Ti2Bi5S12 (C2/m)

This crystal was derived from Ti2Bi5O12 (C2/m) by replacing O by S.

How was it computed?
r2SCAN: meta-GGA DFT, gave the structure
HSE06: hybrid DFT, relaxed for itself
PBEsol: plane-wave DFT, relaxed for itself
MACE-MPA-0: machine-learned potential, relaxed for itself

Computing times, on virtual CPUs of a shared AMD EPYC server
Method | k-points | One run
r2SCAN | 5×5×4 | 80 s on 2 CPUs
PBEsol | 5×5×4 | 90 s on 1 CPU
r2SCAN+rVV10 | 5×5×4 | 58 s on 2 CPUs
HSE06 | 5×5×4 | 63 s on 12 CPUs
MACE-MPA-0 | n/a | under 1 s on 1 CPU
One run is the wall time to compute the 19-atom cell from scratch, at fixed geometry with those k-points, plus any analysis of its bands, orbitals and charges, which differs between methods.

The formation energy's elemental references include the S8 molecule. HSE06 tends to make a metal's bands too wide and its moments too large, so a GGA is often nearer to measurement. The density of states is a broadened average over interpolated bands, and can be 20% or more from the value at the Fermi level itself.

Where are the atoms?
The crystal is monoclinic, C2/m (No. 12), with a = 15.443 Å, b = 7.126 Å, c = 8.679 Å, β = 105.9°. Its sites are S 4i (0.0091, 0, 0.321), 4i (0.4992, 0, 0.301), 8j (0.1477, 0.249, 0.073), 8j (0.3378, 0.242, 0.413); Ti 4h (0, 0.252, 1/2); Bi 2a (0, 0, 0), 4i (0.2937, 0, 0.148), 4i (0.3182, 0, 0.666).

What does the calculation predict?
Property | Method and value
Formation energy (eV/atom) | r2SCAN gives −0.689, HSE06 gives −0.592, PBEsol gives −0.621, MACE-MPA-0 gives −0.591
Volume per atom (Å³) | r2SCAN gives 24.17, HSE06 gives 23.92, PBEsol gives 23.48, MACE-MPA-0 gives 24.57
Bulk modulus (GPa) | PBEsol gives 54, MACE-MPA-0 gives 47
Density of states within 0.4 eV of E_F (states/eV per atom) | r2SCAN gives 0.43, HSE06 gives 0.37, PBEsol gives 0.41
Shear modulus (GPa) | PBEsol gives 18, MACE-MPA-0 gives 12
Debye temperature from elasticity (K) | PBEsol gives 210, MACE-MPA-0 gives 175

It has no band gap in r2SCAN, and the states at the Fermi level are mainly S p. It has none in HSE06 either.

What is known of its stability?
At 0 K, r2SCAN finds no imaginary vibration at the zone centre.